Relaxed structures: CdBe4S3Se2

Films of CdBe4S3Se2 with (11-20) faces were cut to different thicknesses. Each has the bulk's composition, and bare surfaces. Indices refer to the conventional cell of the ordered crystal (R3m). The in-plane lattice was held at the bulk's, and all atoms relaxed.

The (11-20) surface of CdBe4S3Se2 (R3m), 3.6 Å film, relaxed in r2SCAN:
20
Lattice="15.3588 -0.0001 0 -0.8647 6.2527 0 0 0 14.8088" pbc="T T F"
S 4.625 1.744 6.049
Se 8.578 0.242 6.364
Se 1.642 3.451 6.431
S 11.176 2.603 6.631
S 13.782 4.823 6.716
Be 2.835 1.749 6.97
Cd 6.124 0.106 7.113
Be -0.382 3.269 7.121
Be 9.292 2.117 7.15
Be 11.896 4.385 7.252
Be 12.328 1.258 7.556
Be 0.051 0.143 7.687
Cd 5.691 3.232 7.696
Be 8.859 5.244 7.659
Be 2.403 4.875 7.839
S 14.215 1.696 8.093
S 10.743 5.73 8.177
Se 2.074 0.325 8.378
Se 8.146 3.368 8.445
S 4.193 4.87 8.76

The (11-20) surface of CdBe4S3Se2 (R3m), 3.6 Å film, relaxed in PBEsol:
20
Lattice="15.2472 0 0 -0.8583 6.2068 0 0 0 14.8088" pbc="T T F"
S 4.597 1.719 6.046
Se 8.51 0.235 6.349
Se 1.635 3.423 6.406
S 11.091 2.588 6.611
S 13.682 4.802 6.69
Be 2.82 1.732 6.987
Cd 6.079 0.098 7.127
Be -0.376 3.255 7.125
Be 9.219 2.098 7.154
Be 11.807 4.359 7.252
Be 12.236 1.256 7.557
Be 0.053 0.152 7.684
Cd 5.65 3.201 7.681
Be 8.789 5.202 7.655
Be 2.391 4.836 7.821
S 14.111 1.699 8.119
S 10.662 5.691 8.198
Se 2.064 0.32 8.403
Se 8.081 3.338 8.46
S 4.167 4.823 8.763

The (11-20) surface of CdBe4S3Se2 (R3m), 5.4 Å film, relaxed in r2SCAN:
30
Lattice="15.3588 -0.0001 0 -0.8647 6.2527 0 0 0 16.6176" pbc="T T F"
S 4.65 1.88 6.051
Se 8.807 0.051 6.344
Se 1.606 3.506 6.382
Cd 6.245 0.074 6.531
S 11.307 2.554 6.542
S 13.771 5.012 6.583
Be 2.781 1.741 6.78
Be 9.391 2.052 6.883
Be -0.458 3.353 6.937
Be 11.876 4.458 6.98
Se 2.061 0.318 8.309
Be 12.114 1.671 8.309
S 14.24 1.902 8.309
Cd 5.492 2.744 8.309
Se 8.173 3.209 8.309
Be 2.219 4.558 8.309
S 4.291 4.922 8.309
Be 8.677 5.436 8.309
S 10.819 5.693 8.309
Be 14.293 6.158 8.309
Be 11.876 4.458 9.638
Be 9.391 2.052 9.735
Be -0.458 3.353 9.681
Be 2.781 1.741 9.837
S 13.771 5.012 10.034
Cd 6.245 0.074 10.087
S 11.307 2.554 10.076
Se 1.606 3.506 10.236
Se 8.807 0.051 10.273
S 4.65 1.88 10.566

The (11-20) surface of CdBe4S3Se2 (R3m), 5.4 Å film, relaxed in PBEsol:
30
Lattice="15.2472 0 0 -0.8583 6.2068 0 0 0 16.6176" pbc="T T F"
S 4.623 1.883 6.055
Se 8.744 0.043 6.345
Se 1.604 3.488 6.38
S 11.23 2.523 6.542
Cd 6.205 0.1 6.571
S 13.676 4.977 6.585
Be 2.767 1.728 6.806
Be 9.319 2.033 6.909
Be -0.449 3.325 6.96
Be 11.792 4.417 7.003
Se 2.041 0.301 8.309
Be 12.015 1.651 8.309
S 14.133 1.873 8.309
Cd 5.438 2.721 8.309
Se 8.098 3.197 8.309
Be 2.198 4.507 8.309
S 4.257 4.887 8.309
Be 8.601 5.41 8.309
S 10.73 5.659 8.309
Be 14.186 6.105 8.309
Be 11.792 4.417 9.615
Be 9.319 2.033 9.709
Be -0.449 3.325 9.658
Be 2.767 1.728 9.812
Cd 6.205 0.1 10.046
S 13.676 4.977 10.033
S 11.23 2.523 10.076
Se 1.604 3.488 10.237
Se 8.744 0.043 10.273
S 4.623 1.883 10.563

The (11-20) surface of CdBe4S3Se2 (R3m), 7.2 Å film, relaxed in r2SCAN:
40
Lattice="15.3588 -0.0001 0 -0.8647 6.2527 0 0 0 18.4265" pbc="T T F"
S 4.608 1.816 5.881
Se 8.826 0.096 6.313
Se 1.599 3.481 6.368
Cd 6.264 0.106 6.516
S 11.33 2.581 6.595
S 13.779 5.001 6.675
Be 2.792 1.728 6.767
Be 9.424 2.068 6.942
Be -0.435 3.358 7.036
Be 11.899 4.46 7.12
Cd 5.579 2.805 7.99
Be 2.252 4.582 8.201
S 4.313 4.927 8.248
Be 8.696 5.44 8.219
Se 2.088 0.328 8.299
Be 12.13 1.648 8.281
S 14.253 1.907 8.338
Se 8.205 3.237 8.301
S 10.818 5.719 8.349
Be 14.345 6.197 8.287
Se 8.637 0.111 10.125
S 11.251 2.593 10.078
Be 14.777 3.071 10.14
Se 1.656 3.454 10.128
Be 11.697 4.774 10.145
S 13.82 5.033 10.089
Be 2.684 1.456 10.226
S 4.745 1.801 10.179
Be 9.129 2.314 10.208
Cd 5.147 5.931 10.437
Be 12.331 1.333 11.306
Be -0.002 0.232 11.39
Be 8.992 5.194 11.484
Be 2.36 4.854 11.659
S 14.212 1.875 11.751
S 10.898 5.707 11.832
Cd 5.831 3.232 11.911
Se 2.031 0.355 12.058
Se 8.393 3.222 12.113
S 4.176 4.942 12.545

The (11-20) surface of CdBe4S3Se2 (R3m), 7.2 Å film, relaxed in PBEsol:
40
Lattice="15.2472 0 0 -0.8583 6.2068 0 0 0 18.4265" pbc="T T F"
S 4.583 1.814 5.889
Se 8.763 0.085 6.321
Se 1.597 3.463 6.37
Cd 6.224 0.131 6.565
S 11.256 2.55 6.6
S 13.683 4.97 6.684
Be 2.784 1.719 6.799
Be 9.357 2.044 6.973
Be -0.423 3.336 7.066
Be 11.816 4.417 7.153
Cd 5.53 2.787 7.995
Be 2.232 4.536 8.21
Be 8.62 5.409 8.233
Se 2.072 0.317 8.313
Be 12.032 1.632 8.297
S 14.147 1.884 8.35
Se 8.134 3.219 8.311
S 4.28 4.894 8.261
Be 14.237 6.146 8.305
S 10.731 5.682 8.36
Se 8.564 0.116 10.116
S 11.16 2.578 10.066
Be 14.666 3.043 10.122
Se 1.643 3.421 10.114
Be 11.603 4.735 10.129
S 13.718 4.987 10.077
Be 2.661 1.433 10.216
S 4.709 1.791 10.166
Be 9.049 2.306 10.193
Cd 5.101 5.89 10.432
Be 12.245 1.313 11.273
Be 0.006 0.233 11.361
Be 8.928 5.147 11.454
Be 2.355 4.822 11.627
S 14.113 1.866 11.742
S 10.827 5.653 11.826
Cd 5.795 3.234 11.861
Se 2.026 0.36 12.057
Se 8.334 3.188 12.105
S 4.154 4.917 12.537
